Relaxed structures from a DFT study of Sr on Zr's site in ZrO2 (Pca21)

They can include metastable forms and reference structures, such as a clean host or a free molecule. Learned potentials proposed many of the starting structures, and made any amorphous part.

A periodic cell (O128SrZr63, charge +1, atomic moments summing to 0.9 μB), relaxed in r2SCAN:
192
Lattice="0 10.1442 10.1948 0 10.1442 -10.1948 -10.5722 10.1442 0" pbc="T T T"
O -3.862 15.025 -8.913
O -6.506 15.395 -8.932
O -1.326 10.223 -8.842
O -9.097 20.031 -8.823
O -1.779 12.961 -8.434
O -7.203 18.07 -8.353
Zr -0.171 8.942 -7.651
Zr -2.782 11.291 -7.68
Zr -5.439 14.036 -7.67
Zr -8.095 16.39 -7.66
O -4.065 15.028 -6.371
O -6.706 15.407 -6.38
O -1.417 10.34 -6.338
O -9.367 20.104 -6.338
O -5.982 13.034 -5.852
O -0.716 7.952 -5.807
O -3.339 12.332 -5.84
O -0.709 13.044 -5.828
O -8.639 17.398 -5.811
O -3.368 17.417 -5.83
O -6.007 18.093 -5.801
O -8.608 22.43 -5.723
Zr -2.48 8.957 -5.104
Zr -5.103 11.345 -5.145
Zr -7.766 14.032 -5.126
Zr -2.491 14.018 -5.1
Zr -10.411 16.397 -5.116
Zr -5.121 16.405 -5.123
Zr -7.79 19.088 -5.07
Zr -10.418 21.484 -5.083
O -1.242 5.275 -3.854
O -6.486 10.305 -3.87
O -3.869 9.966 -3.833
O -1.233 10.342 -3.81
O -9.136 15.04 -3.826
O -3.886 15.019 -3.829
O -6.511 15.419 -3.836
O -1.234 15.384 -3.816
O -9.164 20.096 -3.804
O -3.852 20.097 -3.819
O -6.507 20.469 -3.81
O -9.156 25.176 -3.792
O -7.162 13.006 -3.357
O -1.942 7.979 -3.259
O -4.585 12.342 -3.3
O -1.956 13.022 -3.276
O -9.875 17.403 -3.256
O -4.588 17.399 -3.272
O -7.237 18.098 -3.256
O -1.913 18.057 -3.311
O -7.226 23.177 -3.255
O -9.891 22.473 -3.241
Zr -7.995 11.227 -2.692
Zr -5.452 14.065 -2.653
Zr -0.19 3.906 -2.599
Zr -2.809 6.266 -2.582
Zr -5.433 8.931 -2.57
Zr -0.168 8.983 -2.564
Zr -2.818 11.324 -2.568
Zr -8.109 16.41 -2.564
Zr -2.81 16.404 -2.566
Zr -8.1 21.478 -2.552
Zr -0.176 14.032 -2.535
Zr -5.45 19.108 -2.546
O -1.53 20.344 -1.353
O -1.41 5.417 -1.296
O -4.012 9.9 -1.285
O -6.605 10.296 -1.31
O -1.434 10.366 -1.273
O -4.124 14.979 -1.271
O -6.691 15.388 -1.28
O -1.458 15.398 -1.273
O -9.359 20.097 -1.271
O -4.114 20.109 -1.271
O -6.732 20.479 -1.275
O -9.374 25.163 -1.26
O -9.344 15.009 -1.241
O -0.788 3.104 -0.867
O -7.832 12.445 -0.824
O -3.533 12.374 -0.755
O -3.355 7.259 -0.723
O -5.99 7.937 -0.734
O -0.683 8.027 -0.698
O -6.385 12.822 -0.738
O -0.777 13.008 -0.725
O -8.631 17.377 -0.706
O -3.357 17.379 -0.742
O -6.009 18.099 -0.718
O -0.681 18.097 -0.712
O -8.661 22.482 -0.725
O -3.335 22.477 -0.733
O -6 23.175 -0.732
O -8.617 27.509 -0.683
Zr -2.458 3.926 -0.051
Zr -5.124 6.241 -0.015
Zr -2.464 8.947 -0.017
Zr -7.77 8.952 -0.019
Zr -5.079 11.168 0.009
Sr -10.424 11.389 -0.013
Zr -2.51 14.032 -0.008
Zr -5.103 16.423 -0.018
Zr -10.447 16.454 -0.012
Zr -7.78 19.122 -0.014
Zr -2.491 19.095 0.004
Zr -10.421 21.471 -0.011
Zr -5.126 21.486 -0.013
Zr -7.773 24.178 -0.011
Zr -10.42 26.537 0.01
Zr -7.832 14.317 0.102
O -1.251 5.3 1.275
O -3.884 9.943 1.27
O -6.508 10.313 1.293
O -1.243 10.351 1.275
O -3.885 15.021 1.276
O -9.198 15.151 1.338
O -6.517 15.424 1.289
O -1.233 15.367 1.261
O -9.159 20.114 1.261
O -3.901 20.085 1.265
O -6.52 20.488 1.261
O -9.15 25.153 1.281
O -4.585 7.25 1.824
O -1.953 7.972 1.823
O -4.669 12.342 1.786
O -7.325 13.04 1.842
O -1.98 13.018 1.82
O -4.59 17.403 1.808
O -9.884 17.457 1.837
O -1.924 18.019 1.808
O -7.241 18.126 1.835
O -9.878 22.477 1.82
O -4.528 22.489 1.813
O -7.211 23.167 1.815
O -9.876 27.512 1.847
O -9.568 12.577 1.93
Zr -2.829 6.273 2.535
Zr -0.181 8.995 2.538
Zr -0.168 14.029 2.534
Zr -2.812 16.387 2.541
Zr -5.447 19.117 2.516
Zr -8.099 21.478 2.528
Zr -0.213 4 2.596
Zr -5.46 8.917 2.573
Zr -8.063 11.221 2.609
Zr -2.825 11.329 2.551
Zr -5.447 14.044 2.592
Zr -8.115 16.486 2.622
O -1.446 5.279 3.836
O -4.074 9.956 3.825
O -1.437 10.355 3.825
O -4.091 15.024 3.823
O -6.733 15.398 3.829
O -1.431 15.397 3.808
O -9.36 20.118 3.797
O -4.055 20.093 3.808
O -6.697 20.487 3.8
O -9.362 25.163 3.822
O -6.699 10.295 3.859
O -9.374 15.057 3.876
O -3.38 12.348 4.334
O -6.007 18.083 4.337
O -0.71 7.965 4.363
O -6.008 13.015 4.366
O -0.7 13.029 4.367
O -8.659 17.421 4.404
O -3.357 17.396 4.377
O -8.633 22.471 4.381
Zr -2.47 8.961 5.095
Zr -5.124 11.32 5.105
Zr -7.791 14.026 5.116
Zr -2.484 14.031 5.076
Zr -10.439 16.426 5.147
Zr -5.139 16.396 5.091
Zr -7.752 19.112 5.052
Zr -10.414 21.477 5.095
O -9.144 20.089 6.295
O -1.191 10.319 6.359
O -3.866 15.015 6.359
O -6.509 15.4 6.373
O -1.913 12.996 6.84
O -4.581 12.33 6.909
O -4.584 17.388 6.906
O -7.216 18.097 6.9
O -9.867 17.401 6.954
O -9.796 22.457 7.015
Zr -2.798 11.321 7.641
Zr -5.447 14.03 7.633
Zr -0.141 8.979 7.669
Zr -8.09 16.404 7.656
O -9.152 20.041 8.814
O -4.05 15.028 8.907
O -6.706 15.397 8.916

A periodic cell (O64SrZr31, charge +2), relaxed in HSE06:
96
Lattice="10.5722 0 0 5.2861 -10.1442 0 5.2861 0 -10.1948" pbc="T T T"
Zr 16.023 -3.812 -10.161
Zr 13.316 -1.26 -10.191
Sr 10.483 -8.882 -10.13
Zr 18.486 -6.213 -10.094
Zr 13.616 -6.13 -9.966
Zr 10.671 -3.787 -10.039
O 14.611 -9.94 -8.942
O 12.06 -5.205 -8.853
O 9.331 -4.905 -8.908
O 6.706 -0.212 -8.873
O 11.917 -0.203 -8.946
O 17.306 -5.219 -8.824
O 14.776 -4.918 -8.839
O 14.438 -0.008 -8.83
O 8.798 -7.389 -8.587
O 16.665 -7.894 -8.457
O 13.95 -2.352 -8.467
O 6.027 -2.849 -8.372
O 11.287 -2.834 -8.382
O 8.678 -2.211 -8.421
O 14.041 -7.292 -8.309
O 11.415 -7.841 -8.161
Zr 18.331 -9.01 -7.685
Zr 5.105 -1.184 -7.659
Zr 10.368 -1.141 -7.658
Zr 13.002 -8.974 -7.631
Zr 10.406 -6.247 -7.596
Zr 13.061 -3.873 -7.557
Zr 7.781 -3.823 -7.595
Zr 15.768 -6.301 -7.517
O 14.447 -9.943 -6.381
O 14.399 -4.93 -6.36
O 6.488 -0.182 -6.358
O 11.795 -0.174 -6.412
O 9.142 -9.949 -6.339
O 11.745 -5.25 -6.297
O 6.496 -5.204 -6.309
O 9.116 -4.893 -6.339
O 17.743 -7.901 -5.914
O 4.517 -2.219 -5.887
O 9.829 -2.205 -5.866
O 9.822 -7.272 -5.836
O 12.458 -2.873 -5.812
O 7.188 -2.832 -5.824
O 12.524 -7.999 -5.717
O 15.165 -7.217 -5.696
Zr 10.715 -8.961 -5.101
Zr 16.011 -8.984 -5.115
Zr 8.088 -6.281 -5.083
Zr 13.292 -6.256 -5.1
Zr 10.698 -3.86 -5.054
Zr 5.438 -3.83 -5.119
Zr 13.369 -1.195 -5.12
Zr 8.09 -1.148 -5.119
O 14.566 -4.818 -3.873
O 11.979 -0.184 -3.902
O 9.327 -9.993 -3.824
O 14.63 -9.972 -3.844
O 11.974 -5.276 -3.757
O 6.684 -5.25 -3.784
O 9.337 -4.911 -3.794
O 6.673 -0.225 -3.827
O 8.666 -2.234 -3.355
O 5.991 -7.984 -3.282
O 8.636 -7.309 -3.314
O 13.939 -7.295 -3.264
O 5.996 -2.886 -3.295
O 3.329 -2.215 -3.289
O 11.245 -7.97 -3.25
O 11.284 -2.886 -3.244
Zr 5.035 -6.234 -2.855
Zr 7.768 -9.051 -2.658
Zr 12.994 -9.017 -2.587
Zr 7.818 -3.823 -2.612
Zr 5.083 -1.217 -2.558
Zr 10.373 -6.276 -2.528
Zr 13.011 -3.894 -2.519
Zr 10.407 -1.151 -2.524
O 14.256 -10.133 -1.367
O 1.297 -0.217 -1.368
O 9.103 -9.911 -1.267
O 3.878 -5.257 -1.293
O 6.419 -0.2 -1.277
O 11.722 -5.246 -1.209
O 9.121 -4.867 -1.234
O 6.474 -5.44 -1.118
O 7.144 -7.609 -0.866
O 6.016 -6.773 -0.901
O 12.629 -7.958 -0.761
O 7.148 -3.02 -0.784
O 4.517 -2.241 -0.772
O 9.837 -2.208 -0.759
O 9.836 -7.284 -0.707
O 1.955 -2.922 -0.7
Zr 10.729 -8.992 -0.006
Zr 2.738 -1.127 -0.009

A periodic cell (O64SrZr31, charge +1, net moment 1 μB), relaxed in HSE06:
96
Lattice="10.5722 0 0 5.2861 -10.1442 0 5.2861 0 -10.1948" pbc="T T T"
Zr 16.065 -9.104 -10.172
Sr 10.694 -8.885 -10.188
Zr 16.045 -3.863 -10.18
Zr 13.379 -1.22 -10.184
Zr 13.305 -5.975 -10.082
O 14.618 -9.957 -8.897
O 17.267 -5.247 -8.886
O 11.936 -5.138 -8.854
O 9.302 -4.868 -8.925
O 14.64 -4.904 -8.911
O 11.946 -0.196 -8.926
O 19.794 -10.067 -8.829
O 6.749 -0.234 -8.818
O 8.754 -7.339 -8.453
O 16.533 -7.925 -8.402
O 5.976 -2.881 -8.365
O 11.256 -2.846 -8.352
O 13.926 -2.261 -8.367
O 8.634 -2.201 -8.362
O 11.591 -7.691 -8.278
O 13.786 -7.247 -8.341
Zr 18.334 -8.983 -7.654
Zr 13.077 -9.058 -7.577
Zr 15.712 -6.242 -7.598
Zr 10.331 -6.136 -7.595
Zr 7.722 -3.845 -7.64
Zr 13.022 -3.828 -7.562
Zr 5.106 -1.174 -7.641
Zr 10.379 -1.2 -7.624
O 6.463 -5.243 -6.352
O 9.1 -4.879 -6.364
O 14.405 -4.902 -6.372
O 11.779 -0.165 -6.394
O 14.437 -9.983 -6.322
O 9.139 -9.94 -6.342
O 11.743 -5.225 -6.32
O 6.476 -0.168 -6.329
O 9.852 -7.26 -5.876
O 12.517 -7.987 -5.752
O 7.201 -7.935 -5.841
O 15.145 -7.276 -5.838
O 7.189 -2.864 -5.81
O 12.473 -2.86 -5.792
O 4.549 -2.208 -5.834
O 9.84 -2.199 -5.816
Zr 16.022 -8.962 -5.079
Zr 10.744 -8.921 -5.089
Zr 8.073 -6.273 -5.086
Zr 13.358 -6.27 -5.106
Zr 5.431 -3.881 -5.085
Zr 10.708 -3.851 -5.059
Zr 13.39 -1.18 -5.118
Zr 8.086 -1.201 -5.047
O 12.005 -0.18 -3.893
O 9.372 -9.991 -3.835
O 14.671 -9.976 -3.81
O 11.974 -5.258 -3.799
O 6.72 -5.242 -3.816
O 9.35 -4.897 -3.825
O 14.605 -4.882 -3.843
O 6.722 -0.17 -3.784
O 8.706 -7.302 -3.372
O 13.927 -7.301 -3.361
O 11.264 -7.936 -3.268
O 5.993 -2.896 -3.257
O 11.262 -2.865 -3.252
O 3.354 -2.188 -3.278
O 8.645 -2.231 -3.285
O 6.06 -7.955 -3.189
Zr 7.856 -9.059 -2.676
Zr 5.054 -6.244 -2.587
Zr 10.415 -6.217 -2.631
Zr 13.035 -3.851 -2.552
Zr 13.047 -8.955 -2.535
Zr 7.75 -3.885 -2.55
Zr 5.136 -1.198 -2.542
Zr 10.419 -1.152 -2.504
O 1.395 -0.226 -1.373
O 14.313 -10.075 -1.335
O 9.224 -9.985 -1.298
O 11.743 -5.28 -1.256
O 9.158 -4.906 -1.274
O 3.838 -4.758 -1.284
O 6.511 -0.241 -1.254
O 6.471 -5.312 -1.227
O 4.363 -7.112 -0.918
O 12.316 -7.902 -0.753
O 8.039 -7.82 -0.834
O 9.454 -7.463 -0.731
O 1.924 -2.891 -0.699
O 7.216 -2.947 -0.707
O 4.577 -2.153 -0.7
O 9.873 -2.189 -0.706
Zr 13.36 -6.217 -0.033
Zr 5.39 -3.845 0
Zr 2.783 -1.162 -0.006

A periodic cell (O64SrZr31), relaxed in HSE06:
96
Lattice="10.5722 0 0 5.2861 -10.1442 0 5.2861 0 -10.1948" pbc="T T T"
Zr 16.059 -9.105 -10.166
Sr 10.679 -8.89 -10.179
Zr 10.676 -3.859 -10.176
Zr 16.053 -3.855 -10.181
Zr 13.376 -1.222 -10.181
Zr 13.35 -5.986 -10.035
O 14.617 -9.956 -8.912
O 17.263 -5.24 -8.891
O 9.324 -4.9 -8.924
O 14.653 -4.854 -8.905
O 11.942 -0.208 -8.932
O 19.785 -10.077 -8.83
O 11.965 -5.162 -8.843
O 6.77 -0.237 -8.82
O 16.572 -7.953 -8.403
O 8.667 -7.316 -8.442
O 13.953 -7.208 -8.358
O 5.992 -2.869 -8.37
O 13.928 -2.253 -8.359
O 8.645 -2.222 -8.379
O 11.261 -2.848 -8.346
O 11.41 -7.816 -8.177
Zr 18.332 -8.981 -7.662
Zr 13.041 -8.936 -7.617
Zr 15.705 -6.276 -7.625
Zr 10.368 -6.239 -7.602
Zr 7.74 -3.869 -7.634
Zr 13.024 -3.826 -7.559
Zr 5.123 -1.163 -7.643
Zr 10.361 -1.188 -7.633
O 14.416 -4.893 -6.369
O 11.776 -0.172 -6.399
O 14.424 -9.958 -6.347
O 9.143 -9.94 -6.343
O 6.477 -5.24 -6.346
O 11.748 -5.233 -6.319
O 9.102 -4.878 -6.348
O 6.483 -0.165 -6.327
O 7.201 -7.942 -5.833
O 9.839 -7.251 -5.829
O 15.158 -7.262 -5.82
O 7.192 -2.854 -5.818
O 12.474 -2.867 -5.784
O 4.554 -2.207 -5.831
O 9.837 -2.19 -5.823
O 12.525 -7.97 -5.743
Zr 16.014 -8.963 -5.096
Zr 10.745 -8.926 -5.104
Zr 8.065 -6.264 -5.09
Zr 13.367 -6.249 -5.104
Zr 5.441 -3.884 -5.094
Zr 10.698 -3.863 -5.077
Zr 8.085 -1.175 -5.073
Zr 13.392 -1.182 -5.127
O 12.006 -0.179 -3.904
O 9.369 -9.989 -3.84
O 14.667 -9.971 -3.821
O 11.973 -5.251 -3.801
O 6.719 -5.238 -3.804
O 9.35 -4.893 -3.816
O 14.611 -4.879 -3.838
O 6.72 -0.166 -3.789
O 8.692 -7.295 -3.36
O 13.922 -7.289 -3.352
O 11.257 -7.936 -3.275
O 5.989 -2.894 -3.256
O 11.258 -2.865 -3.26
O 3.351 -2.184 -3.282
O 8.634 -2.228 -3.289
O 6.052 -7.958 -3.185
Zr 7.849 -9.059 -2.681
Zr 5.062 -6.24 -2.569
Zr 10.406 -6.222 -2.63
Zr 13.03 -3.849 -2.554
Zr 13.04 -8.945 -2.539
Zr 7.75 -3.883 -2.538
Zr 5.133 -1.2 -2.539
Zr 10.413 -1.154 -2.519
O 1.39 -0.23 -1.387
O 14.302 -10.08 -1.346
O 9.215 -9.992 -1.306
O 11.741 -5.275 -1.261
O 9.16 -4.91 -1.265
O 3.829 -4.757 -1.282
O 6.503 -0.235 -1.255
O 6.472 -5.316 -1.203
O 4.352 -7.114 -0.913
O 12.303 -7.899 -0.768
O 8.048 -7.816 -0.832
O 9.478 -7.47 -0.773
O 1.927 -2.884 -0.71
O 7.217 -2.947 -0.704
O 4.584 -2.164 -0.701
O 9.871 -2.188 -0.715
Zr 13.357 -6.222 -0.022
Zr 2.781 -1.154 -0.003

A periodic cell (O64SrZr31, charge -2), relaxed in HSE06:
96
Lattice="10.5722 0 0 5.2861 -10.1442 0 5.2861 0 -10.1948" pbc="T T T"
Sr 10.66 -8.9 -10.156
Zr 16.026 -3.885 -10.178
Zr 13.352 -1.206 -10.173
O 14.641 -9.97 -8.918
O 11.993 -5.268 -8.933
O 17.285 -5.258 -8.904
O 9.344 -4.894 -8.93
O 14.659 -4.917 -8.919
O 11.949 -0.205 -8.93
O 19.78 -10.111 -8.798
O 6.772 -0.27 -8.808
O 16.592 -7.958 -8.371
O 8.692 -7.32 -8.429
O 13.955 -7.3 -8.406
O 5.99 -2.898 -8.353
O 11.288 -2.889 -8.378
O 13.94 -2.305 -8.39
O 8.662 -2.231 -8.373
O 11.364 -7.91 -8.061
Zr 18.337 -8.995 -7.665
Zr 15.696 -6.272 -7.657
Zr 7.758 -3.889 -7.651
Zr 10.391 -1.199 -7.666
Zr 13.045 -8.974 -7.61
Zr 10.392 -6.257 -7.62
Zr 13.043 -3.92 -7.647
Zr 5.117 -1.194 -7.628
O 14.437 -9.992 -6.363
O 6.487 -5.254 -6.369
O 11.778 -5.26 -6.352
O 9.125 -4.897 -6.366
O 14.424 -4.909 -6.381
O 11.788 -0.19 -6.396
O 9.143 -9.954 -6.319
O 6.485 -0.195 -6.313
O 7.228 -7.945 -5.846
O 15.151 -7.277 -5.85
O 9.866 -7.25 -5.787
O 7.215 -2.87 -5.834
O 12.506 -2.88 -5.819
O 4.564 -2.208 -5.823
O 9.862 -2.211 -5.836
O 12.561 -8.003 -5.695
Zr 10.744 -8.95 -5.082
Zr 16.036 -8.964 -5.113
Zr 8.096 -6.271 -5.086
Zr 13.387 -6.267 -5.085
Zr 5.457 -3.887 -5.106
Zr 10.736 -3.881 -5.089
Zr 8.099 -1.189 -5.083
Zr 13.381 -1.183 -5.088
O 12.004 -0.151 -3.875
O 9.379 -9.976 -3.805
O 14.668 -9.961 -3.832
O 6.744 -5.216 -3.838
O 12.009 -5.244 -3.815
O 9.374 -4.891 -3.822
O 14.647 -4.882 -3.845
O 6.732 -0.185 -3.793
O 6.003 -7.922 -3.319
O 8.671 -7.271 -3.311
O 13.923 -7.265 -3.299
O 5.99 -2.858 -3.294
O 11.275 -2.861 -3.283
O 3.347 -2.18 -3.271
O 8.648 -2.219 -3.314
O 11.274 -7.952 -3.249
Zr 10.411 -6.256 -2.55
Zr 5.111 -6.233 -2.562
Zr 7.761 -3.877 -2.553
Zr 7.764 -8.96 -2.547
Zr 13.048 -8.959 -2.546
Zr 13.036 -3.857 -2.544
Zr 5.127 -1.171 -2.527
Zr 10.414 -1.167 -2.523
O 14.301 -10.11 -1.352
O 1.346 -0.312 -1.369
O 9.163 -9.918 -1.262
O 6.487 -5.196 -1.295
O 11.791 -5.243 -1.278
O 9.139 -4.881 -1.285
O 3.846 -4.733 -1.292
O 6.455 -0.157 -1.263
O 7.34 -7.836 -0.872
O 4.479 -7.02 -0.855
O 7.194 -2.864 -0.754
O 12.53 -7.963 -0.719
O 9.93 -7.221 -0.719
O 1.927 -2.896 -0.687
O 4.577 -2.152 -0.71
O 9.865 -2.217 -0.721
Zr 10.726 -8.95 0
Zr 8.109 -6.251 -0.016
Zr 13.39 -6.221 -0.036
Zr 5.427 -3.877 -0.012
Zr 2.785 -1.155 -0.006

A periodic cell (O64SrZr31, charge -1, net moment 1 μB), relaxed in HSE06:
96
Lattice="10.5722 0 0 5.2861 -10.1442 0 5.2861 0 -10.1948" pbc="T T T"
Sr 10.642 -8.857 -10.175
Zr 10.735 -3.9 -10.186
Zr 16 -3.871 -10.173
Zr 13.355 -1.194 -10.186
Zr 18.545 -6.239 -10.134
O 14.64 -9.972 -8.933
O 11.996 -5.27 -8.935
O 17.256 -5.242 -8.879
O 9.312 -4.871 -8.907
O 14.656 -4.917 -8.909
O 11.943 -0.207 -8.935
O 19.777 -10.091 -8.817
O 6.752 -0.243 -8.841
O 16.603 -7.939 -8.392
O 8.679 -7.314 -8.415
O 13.957 -7.3 -8.394
O 5.996 -2.88 -8.365
O 11.285 -2.897 -8.382
O 13.942 -2.298 -8.403
O 8.653 -2.206 -8.368
O 11.355 -7.903 -8.062
Zr 18.333 -9.005 -7.664
Zr 10.391 -1.199 -7.669
Zr 13.036 -8.973 -7.62
Zr 15.682 -6.274 -7.633
Zr 10.391 -6.243 -7.621
Zr 7.764 -3.868 -7.639
Zr 13.05 -3.913 -7.642
Zr 5.114 -1.179 -7.647
O 14.447 -9.982 -6.375
O 6.489 -5.246 -6.369
O 9.13 -4.891 -6.356
O 14.417 -4.913 -6.37
O 11.793 -0.193 -6.401
O 9.146 -9.951 -6.328
O 11.778 -5.262 -6.347
O 6.492 -0.194 -6.332
O 7.219 -7.948 -5.845
O 15.158 -7.265 -5.815
O 9.869 -7.248 -5.788
O 7.218 -2.867 -5.83
O 12.502 -2.881 -5.822
O 4.561 -2.203 -5.841
O 9.865 -2.209 -5.838
O 12.566 -8.007 -5.684
Zr 10.741 -8.957 -5.091
Zr 16.036 -8.978 -5.122
Zr 8.11 -6.279 -5.099
Zr 13.378 -6.274 -5.072
Zr 5.457 -3.866 -5.127
Zr 10.734 -3.883 -5.091
Zr 8.104 -1.183 -5.093
Zr 13.382 -1.185 -5.095
O 6.735 -5.234 -3.85
O 12 -0.156 -3.876
O 9.379 -9.987 -3.808
O 14.658 -9.955 -3.845
O 12.009 -5.249 -3.802
O 9.369 -4.891 -3.817
O 14.654 -4.867 -3.84
O 6.723 -0.196 -3.808
O 5.997 -7.943 -3.291
O 8.666 -7.277 -3.311
O 13.958 -7.254 -3.256
O 6 -2.871 -3.305
O 11.293 -2.876 -3.271
O 3.347 -2.202 -3.282
O 8.659 -2.212 -3.315
O 11.281 -7.954 -3.248
Zr 5.184 -6.205 -2.672
Zr 13.046 -8.968 -2.576
Zr 10.404 -6.261 -2.551
Zr 7.771 -3.872 -2.553
Zr 7.777 -8.976 -2.544
Zr 13.016 -3.86 -2.542
Zr 5.126 -1.194 -2.536
Zr 10.412 -1.158 -2.532
O 14.314 -10.091 -1.365
O 1.342 -0.314 -1.365
O 9.165 -9.95 -1.263
O 11.768 -5.251 -1.255
O 6.501 -5.189 -1.325
O 3.861 -4.909 -1.252
O 9.14 -4.885 -1.277
O 6.456 -0.163 -1.274
O 7.342 -7.842 -0.867
O 4.549 -6.802 -0.752
O 12.587 -7.979 -0.71
O 9.939 -7.237 -0.721
O 1.949 -2.934 -0.694
O 7.2 -2.864 -0.75
O 4.554 -2.228 -0.747
O 9.871 -2.206 -0.731
Zr 10.723 -8.968 -0.003
Zr 8.116 -6.258 -0.013
Zr 2.776 -1.162 -0.008

A periodic cell (O64SrZr31, charge +2), relaxed in DD-RSH-CAM:
96
Lattice="10.5722 0 0 5.2861 -10.1442 0 5.2861 0 -10.1948" pbc="T T T"
Zr 16.007 -8.984 -10.189
Zr 13.317 -1.265 -10.18
Sr 10.496 -8.898 -10.109
Zr 18.481 -6.216 -10.08
Zr 16.022 -3.811 -10.149
Zr 13.614 -6.139 -9.953
Zr 10.673 -3.766 -10.009
O 14.627 -9.959 -8.933
O 9.364 -4.926 -8.909
O 6.734 -0.209 -8.853
O 11.936 -0.181 -8.94
O 12.091 -5.171 -8.848
O 17.334 -5.199 -8.812
O 14.803 -4.949 -8.841
O 14.446 -0.029 -8.807
O 8.803 -7.403 -8.595
O 16.685 -7.871 -8.483
O 13.972 -2.378 -8.495
O 6.043 -2.829 -8.393
O 11.313 -2.801 -8.392
O 8.704 -2.237 -8.45
O 14.061 -7.311 -8.326
O 11.441 -7.813 -8.182
Zr 18.33 -9.001 -7.673
Zr 13.003 -8.963 -7.614
Zr 10.408 -6.254 -7.585
Zr 7.787 -3.818 -7.586
Zr 5.111 -1.191 -7.641
Zr 10.368 -1.136 -7.641
Zr 15.778 -6.31 -7.507
Zr 13.072 -3.864 -7.541
O 14.424 -9.963 -6.368
O 14.38 -4.951 -6.362
O 11.772 -0.151 -6.407
O 9.116 -9.963 -6.324
O 6.474 -5.185 -6.297
O 11.729 -5.234 -6.291
O 9.092 -4.908 -6.336
O 6.461 -0.161 -6.348
O 17.723 -7.874 -5.936
O 9.806 -7.291 -5.856
O 7.17 -2.809 -5.85
O 4.493 -2.244 -5.911
O 9.809 -2.224 -5.889
O 12.441 -2.851 -5.831
O 12.501 -7.98 -5.733
O 15.146 -7.239 -5.725
Zr 10.705 -8.954 -5.081
Zr 16.005 -8.977 -5.104
Zr 8.085 -6.286 -5.076
Zr 13.287 -6.259 -5.096
Zr 5.435 -3.821 -5.107
Zr 8.083 -1.151 -5.105
Zr 13.367 -1.201 -5.101
Zr 10.691 -3.856 -5.047
O 14.581 -4.832 -3.879
O 12.002 -0.162 -3.903
O 9.342 -10.011 -3.806
O 14.649 -9.989 -3.835
O 11.989 -5.262 -3.752
O 6.697 -5.239 -3.772
O 9.352 -4.925 -3.788
O 6.691 -0.205 -3.82
O 8.679 -2.253 -3.375
O 6.004 -7.965 -3.3
O 11.259 -7.95 -3.265
O 8.648 -7.327 -3.334
O 13.96 -7.309 -3.286
O 6.015 -2.867 -3.319
O 11.296 -2.871 -3.269
O 3.346 -2.235 -3.31
Zr 5.036 -6.226 -2.852
Zr 7.773 -9.049 -2.65
Zr 12.994 -9.009 -2.572
Zr 7.823 -3.822 -2.602
Zr 10.374 -6.279 -2.511
Zr 13.011 -3.894 -2.508
Zr 5.091 -1.227 -2.542
Zr 10.411 -1.16 -2.512
O 1.291 -0.213 -1.373
O 8.959 0.001 -1.359
O 9.086 -9.932 -1.259
O 3.838 -5.284 -1.309
O 6.401 -0.179 -1.272
O 11.702 -5.234 -1.196
O 9.094 -4.883 -1.226
O 6.436 -5.44 -1.106
O 7.134 -7.589 -0.877
O 6.004 -6.77 -0.902
O 12.619 -7.942 -0.776
O 7.131 -3.006 -0.8
O 4.506 -2.262 -0.791
O 9.822 -2.229 -0.783
O 9.818 -7.301 -0.725
O 1.935 -2.907 -0.721
Zr 2.736 -1.14 -0.002
